Computed properties of AuInSn2 (P-6m2)

The starting structure is that of AuSn (P6_3/mmc), with 1/2 of the Au replaced by In in one ordered arrangement.

How was it computed?
We optimised the atoms and lattice with plane-wave r2SCAN in VASP, keeping the symmetry. For comparison we relaxed it with PBEsol (VASP) and the machine-learned potential PET-MAD-S 1.6.

Computing times, on virtual CPUs of a shared Intel Xeon server
Method | k-points | One run
r2SCAN (VASP) | 10×10×3 | not given
r2SCAN (GPAW) | 10×10×3 | 7.8 min on 8 CPUs
PBEsol (VASP) | 10×10×3 | not given
LAK (VASP) | 10×10×3 | not given
PET-MAD-S 1.6 | n/a | under 1 s on 1 CPU
One run is the wall time to compute the 8-atom cell from scratch, at fixed geometry with those k-points, plus any analysis of its bands, orbitals and charges, which differs between methods.

The density of states is a broadened average over interpolated bands, and can be 20% or more from the value at the Fermi level itself.

Where are the atoms?
data_AuInSn2
_symmetry_space_group_name_H-M 'P-6m2'
_symmetry_Int_Tables_number 187
_cell_length_a 4.413
_cell_length_b 4.413
_cell_length_c 12.328
_cell_angle_alpha 90
_cell_angle_beta 90
_cell_angle_gamma 120
loop_
_atom_site_label
_atom_site_fract_x
_atom_site_fract_y
_atom_site_fract_z
In1 0 0 0.1366
Sn1 0.6667 0.3333 0
Sn2 0.3333 0.6667 0.2871
Sn3 0.6667 0.3333 0.5
Au1 0 0 0.3826

What is known of its stability?
At 0 K, PET-MAD-S 1.6 finds it unstable, with imaginary vibration in a supercell of 32 atoms (down to 34i cm⁻¹).

What does the calculation predict?
Property | Method and value
Formation energy (eV/atom) | r2SCAN gives −0.018, PBEsol gives −0.075, PET-MAD-S 1.6 gives −0.024
Bulk modulus (GPa) | PET-MAD-S 1.6 gives 60
Density of states within 0.4 eV of E_F (states/eV per atom) | r2SCAN gives 0.43, PBEsol gives 0.44